Crystal record: CrPt3 (I4/mmm)

This crystal was derived from CrAu3 (I4/mmm) by replacing Au by Pt.

Structure relaxed by PBEsol in the program VASP. Also run on that structure: mBEEF (VASP). Relaxed separately: the machine-learned potential SevenNet-l3i5 and r2SCAN (VASP).

Computing times, on virtual CPUs of a shared Intel Xeon server
Method | k-points | One run
PBEsol (VASP) | 10×10×10 | not given
mBEEF (VASP) | 10×10×10 | not given
r2SCAN (VASP) | 10×10×10 | not given
SevenNet-l3i5 | n/a | under 1 s on 1 CPU
PBEsol+DMFT (w2dynamics) | 10×10×10 | 8.3 min on 8 CPUs
One run is the wall time to compute the 8-atom cell from scratch, at fixed geometry with those k-points, plus any analysis of its bands, orbitals and charges, which differs between methods. DMFT's k-points and times are for primitive cells, which can have fewer atoms, and one run covers its bands and all the iterations of its loop.

mBEEF is a meta-GGA that was fitted to molecules, solids and adsorption together. The density of states is a broadened average over interpolated bands, and can be 20% or more from the value at the Fermi level itself. Bulk CrPt3 was computed with parallel spins. At its relaxed geometry under PBEsol, one antiparallel start ends within 15 meV per magnetic atom, so the true order is left open.

data_CrPt3
_symmetry_space_group_name_H-M 'I4/mmm'
_symmetry_Int_Tables_number 139
_cell_length_a 3.854
_cell_length_b 3.854
_cell_length_c 15.46
_cell_angle_alpha 90
_cell_angle_beta 90
_cell_angle_gamma 90
loop_
_atom_site_label
_atom_site_fract_x
_atom_site_fract_y
_atom_site_fract_z
Cr1 0 0 0.1271
Pt1 0 0.5 0
Pt2 0 0.5 0.25
Pt3 0 0 0.3761

Property | Method and value
Formation energy (eV/atom) | PBEsol gives −0.209, SevenNet-l3i5 gives −0.266, r2SCAN gives −0.298
Spin moment per atom (μB) | PBEsol gives 0.57, mBEEF gives 0.69, r2SCAN gives 0.71
Volume per atom (Å³) | PBEsol gives 14.35, SevenNet-l3i5 gives 15.12, r2SCAN gives 14.87
Bulk modulus (GPa) | SevenNet-l3i5 gives 233
Density of states at E_F (states/eV per atom) | PBEsol gives 1.22, mBEEF gives 1.21, r2SCAN gives 1.31

It has no band gap in PBEsol, and the states at the Fermi level are mainly Pt d and Cr d. Dynamical mean-field theory (PBEsol+DMFT in w2dynamics; U = 4.5 eV and J = 0.7 eV on Cr d) describes the paramagnet at 600 K. Such results depend on U and J. The paramagnet is a bad metal, in which d electrons of Cr scatter too strongly to form quasiparticles, so it has no mass enhancement. It has unscreened d moments of up to 3.2 μB.

At 0 K, SevenNet-l3i5 finds no imaginary vibration in a supercell of 32 atoms.